Relaxed structures: Ba3Ta2O7

The amount of Nb in Ba3Ta2O7 was varied, by putting it in place of one Ta atom in cells of 48 and 24 atoms. In each cell the atoms and the lattice relaxed.

Ba3Ta2O7 (I4/mmm), relaxed in HSE06:
{"group": "I4/mmm", "cell": {"a": 4.069, "c": 21.642}, "sites": [["Ba", "2a", 0, 0, 0], ["Ba", "4e", 0, 0, 0.1863], ["O", "2b", 0, 0, 0.5], ["O", "4e", 0, 0, 0.3099], ["O", "8g", 0, 0.5, 0.0949], ["Ta", "4e", 0, 0, 0.4054]]}

Nb substituting for Ta in Ba3Ta2O7 (I4/mmm), 12.5% Nb, relaxed in r2SCAN:
48
Lattice="-8.1651 0.0002 0.0001 -0.0002 8.1651 -0.0001 2.0414 2.0414 -10.846" pbc="T T T"
O 0 4.083 -10.838
O -4.083 8.166 -10.838
O 0 8.166 -10.8
O -4.083 2.043 -8.79
O 0.001 2.046 -8.781
O -6.122 4.082 -8.79
Ta -4.083 4.082 -8.797
O -2.043 4.08 -8.792
Ta 0.001 4.082 -8.788
O -4.085 6.123 -8.792
O 0.003 6.12 -8.783
O -6.12 8.166 -8.781
Ta -4.083 8.166 -8.788
O -2.046 8.168 -8.783
Ta 0.001 8.166 -8.787
Ba -6.121 2.044 -6.786
Ba -2.044 2.046 -6.798
Ba -6.119 6.122 -6.798
Ba -2.045 6.12 -6.803
O -4.083 4.082 -6.735
O 0.003 4.081 -6.736
O -4.084 8.168 -6.736
O 0.003 8.169 -6.73
O -2.043 6.122 -4.177
O -6.125 2.041 -4.114
O -2.043 2.041 -4.122
O -6.124 6.123 -4.122
Ba -4.063 4.103 -4.036
Ba -0.021 4.103 -4.034
Ba -4.062 8.145 -4.034
Ba -0.021 8.144 -4.034
Ta -6.124 2.041 -2.064
O -4.089 2.042 -2.058
Ta -2.041 2.041 -2.06
O 0.006 2.042 -2.059
O -6.124 4.077 -2.058
O -2.041 4.051 -2.053
Ta -6.124 6.124 -2.06
O -4.114 6.124 -2.053
O 0.031 6.124 -2.053
O -6.124 8.171 -2.059
O -2.042 8.196 -2.053
Nb -2.042 6.124 -2.047
O -6.124 2.041 -0.005
Ba -4.073 4.092 -0.014
Ba -0.009 4.092 -0.014
Ba -4.073 8.156 -0.014
Ba -0.01 8.156 -0.013

Nb substituting for Ta in Ba3Ta2O7 (I4/mmm), 12.5% Nb, relaxed in PBEsol:
48
Lattice="-8.1203 0.0003 0.0001 -0.0003 8.1203 -0.0001 2.0301 2.0301 -10.7445" pbc="T T T"
O 0 4.06 -10.739
O -4.061 8.121 -10.739
O 0 8.121 -10.71
O -4.061 2.031 -8.701
O 0 2.033 -8.694
O -6.089 4.06 -8.701
Ta -4.061 4.06 -8.705
O -2.031 4.058 -8.703
Ta 0 4.06 -8.697
O -4.062 6.09 -8.703
O 0.002 6.087 -8.695
O -6.087 8.121 -8.694
Ta -4.061 8.121 -8.697
O -2.033 8.123 -8.695
Ta 0 8.121 -8.696
Ba -6.086 2.034 -6.725
Ba -2.034 2.034 -6.734
Ba -6.086 6.087 -6.734
Ba -2.033 6.087 -6.738
O -4.06 4.06 -6.648
O 0.002 4.06 -6.648
O -4.061 8.123 -6.648
O 0.002 8.123 -6.644
O -6.091 2.03 -4.099
O -2.032 2.03 -4.105
O -6.091 6.089 -4.105
O -2.032 6.089 -4.144
Ba -4.042 4.078 -3.999
Ba -0.019 4.078 -3.997
Ba -4.042 8.102 -3.997
Ba -0.019 8.102 -3.998
Ta -6.09 2.03 -2.053
O -4.065 2.03 -2.046
Ta -2.03 2.03 -2.049
O 0.004 2.03 -2.046
O -2.03 4.037 -2.04
O -6.09 4.056 -2.046
Ta -6.091 6.09 -2.049
O -4.083 6.09 -2.04
Nb -2.03 6.09 -2.037
O 0.022 6.09 -2.041
O -6.09 8.125 -2.046
O -2.031 8.143 -2.041
O -6.091 2.03 -0.005
Ba -4.051 4.069 -0.013
Ba -0.009 4.069 -0.014
Ba -4.052 8.112 -0.014
Ba -0.009 8.111 -0.013

Nb substituting for Ta in Ba3Ta2O7 (I4/mmm), 12.5% Nb, relaxed in HSE06:
48
Lattice="-8.141 0.0001 -0.0001 -0.0001 8.141 0.0001 2.0351 2.0351 -10.8223" pbc="T T T"
O 0 4.07 -10.811
O -4.071 8.141 -10.811
O 0 8.141 -10.769
O -4.072 2.037 -8.771
O 0.001 2.041 -8.761
O -6.104 4.069 -8.771
Ta -4.072 4.07 -8.783
O -2.037 4.068 -8.772
Ta 0.001 4.07 -8.771
O -4.073 6.104 -8.772
O 0.003 6.1 -8.762
O -6.1 8.142 -8.761
Ta -4.071 8.142 -8.771
O -2.041 8.144 -8.762
Ta 0 8.141 -8.771
Ba -6.1 2.041 -6.773
Ba -2.042 2.043 -6.786
Ba -6.098 6.099 -6.786
Ba -2.042 6.099 -6.789
O -4.073 4.068 -6.717
O 0.003 4.068 -6.721
O -4.073 8.144 -6.721
O 0.003 8.144 -6.72
O -2.036 6.105 -4.176
O -6.106 2.035 -4.109
O -2.036 2.035 -4.117
O -6.106 6.105 -4.117
Ba -4.046 4.095 -4.021
Ba -0.025 4.095 -4.019
Ba -4.046 8.116 -4.019
Ba -0.025 8.116 -4.021
Ta -6.106 2.035 -2.06
O -4.076 2.035 -2.056
Ta -2.035 2.035 -2.053
O 0.005 2.035 -2.057
O -6.106 4.066 -2.056
Ta -6.106 6.106 -2.053
O -6.106 8.146 -2.057
O -2.035 4.042 -2.046
O -4.099 6.106 -2.046
Nb -2.035 6.106 -2.034
O 0.028 6.106 -2.046
O -2.035 8.169 -2.046
O -6.106 2.035 -0.008
Ba -4.061 4.08 -0.017
Ba -0.009 4.079 -0.017
Ba -4.062 8.132 -0.017
Ba -0.009 8.132 -0.016

Nb substituting for Ta in Ba3Ta2O7 (I4/mmm), 25% Nb, relaxed in r2SCAN:
24
Lattice="-4.087 4.087 0 -4.0871 -4.0871 0 2.0435 2.0435 10.8367" pbc="T T T"
O -2.044 -2.044 0.041
O -2.043 2.043 0.017
O -4.09 -2.042 2.06
Ta -2.044 -2.044 2.052
O -6.129 -0.003 2.06
O -2.045 0.003 2.06
O -4.084 2.042 2.06
Ta -2.043 2.043 2.06
Ba -4.087 0 4.043
Ba 0 0 4.05
O -2.044 -2.044 4.103
O -2.043 2.043 4.096
O -4.087 0 6.717
O 0 0 6.675
Ba -2.044 -2.044 6.815
Ba -2.043 2.043 6.818
Ta -4.087 0 8.773
O -2.069 0 8.783
Nb 0 0 8.782
O -4.087 2.018 8.783
O 0 2.069 8.783
O -2.018 4.087 8.783
Ba -2.044 -2.044 10.813
Ba -2.043 2.043 10.812

Nb substituting for Ta in Ba3Ta2O7 (I4/mmm), 25% Nb, relaxed in PBEsol:
24
Lattice="-4.0637 4.0637 0 -4.0637 -4.0637 0 2.0319 2.0319 10.734" pbc="T T T"
O -2.032 -2.032 0.029
O -2.032 2.032 0.012
O -4.066 -2.03 2.046
Ta -2.032 -2.032 2.041
O -6.094 -0.002 2.046
O -2.033 0.002 2.046
O -4.061 2.03 2.046
Ta -2.032 2.032 2.049
Ba -4.064 0 4.004
Ba 0 0 4.01
O -2.032 -2.032 4.089
O -2.032 2.032 4.085
O -4.064 0 6.632
O 0 0 6.603
Ba -2.032 -2.032 6.75
Ba -2.032 2.032 6.752
Ta -4.064 0 8.683
O -2.05 0 8.693
Nb 0 0 8.69
O -4.064 2.014 8.693
O 0 2.05 8.693
O -2.014 4.064 8.693
Ba -2.032 -2.032 10.711
Ba -2.032 2.032 10.71

Nb substituting for Ta in Ba3Ta2O7 (I4/mmm), 25% Nb, relaxed in HSE06:
24
Lattice="-4.0737 4.0737 0 -4.0743 -4.0743 0 2.0371 2.0371 10.8127" pbc="T T T"
O -2.037 -2.037 0.045
O -2.037 2.037 0.022
Ta -2.037 -2.037 2.043
O -4.078 -2.035 2.057
O -6.109 -0.004 2.057
O -2.039 0.004 2.057
O -4.07 2.035 2.057
Ta -2.037 2.037 2.054
Ba -4.074 0 4.032
Ba 0 0 4.044
O -2.037 -2.037 4.089
O -2.037 2.037 4.082
O -4.074 0 6.697
O 0 0 6.655
Ba -2.037 -2.037 6.804
Ba -2.037 2.037 6.809
Ta -4.074 0 8.755
O -2.059 0 8.764
Nb 0 0 8.767
O -4.074 2.014 8.764
O 0 2.059 8.764
O -2.014 4.074 8.764
Ba -2.037 -2.037 10.786
Ba -2.037 2.037 10.784
